Crystal record: BaSrSn2S6 (Amm2)

BaSrSn2S6 was derived from SrSnO3 (Cmcm) by replacing 50% of the Sr by Ba in an ordered pattern, then replacing O by S.

Method
The geometry is from PBEsol (our DFT code, 420 eV cutoff) under symmetry constraints. Single-point runs followed with the hybrid HSE06 (our DFT code). Values from r2SCAN (GPAW) follow a separate relaxation.

Computing times, on virtual CPUs of a shared AMD EPYC server
Method | k-points | One run
PBEsol (our DFT code) | 8×8×3 | 90 s on 1 CPU
r2SCAN (GPAW) | 8×8×3 | not given
mTASK (VASP) | 8×8×3 | not given
HSE06 (our DFT code) | 5×5×2 | 1.8 min on 2 CPUs
PBE0 (our DFT code) | 5×5×2 | 1.8 min on 2 CPUs
One run is the wall time to compute the 10-atom cell from scratch, at fixed geometry with those k-points, plus any analysis of its bands, orbitals and charges, which differs between methods.

The formation energy's elemental references include the S8 molecule.

Structure
data_BaSrSn2S6
_symmetry_space_group_name_H-M 'Amm2'
_symmetry_Int_Tables_number 38
_cell_length_a 9.672
_cell_length_b 3.833
_cell_length_c 12.503
_cell_angle_alpha 90
_cell_angle_beta 90
_cell_angle_gamma 90
loop_
_atom_site_label
_atom_site_fract_x
_atom_site_fract_y
_atom_site_fract_z
S1 0.5 0 0.9384
S2 0 0 0.0709
S3 0.206 0 0.3613
S4 0.2822 0 0.6379
Ba1 0.5 0 0.2448
Sr1 0 0 0.7485
Sn1 0.2463 0 0.9996

Properties
Band gap (eV): PBEsol gives 0.05, HSE06 gives 0.94, r2SCAN gives 0.42
Formation energy (eV/atom): PBEsol gives −1.124, r2SCAN gives −1.263
Volume per atom (Å³): PBEsol gives 23.18, r2SCAN gives 24.02
Bulk modulus (GPa): PBEsol gives 58
Harmonic-mean electron mass (m_e): r2SCAN gives 0.175
Harmonic-mean hole mass (m_e): r2SCAN gives 0.59

The PBEsol gap is so narrow that the bands may be crossed or inverted. PBE0 typically makes a semiconductor's gap 0.5 eV too wide. The hybrid PBE0 in our DFT code disagrees on the band gap, giving 1.59 eV. mTASK in the program VASP disagrees on the harmonic-mean hole mass, giving 0.77 m_e.

Stability
At 0 K, PBEsol finds no imaginary vibration at the zone centre.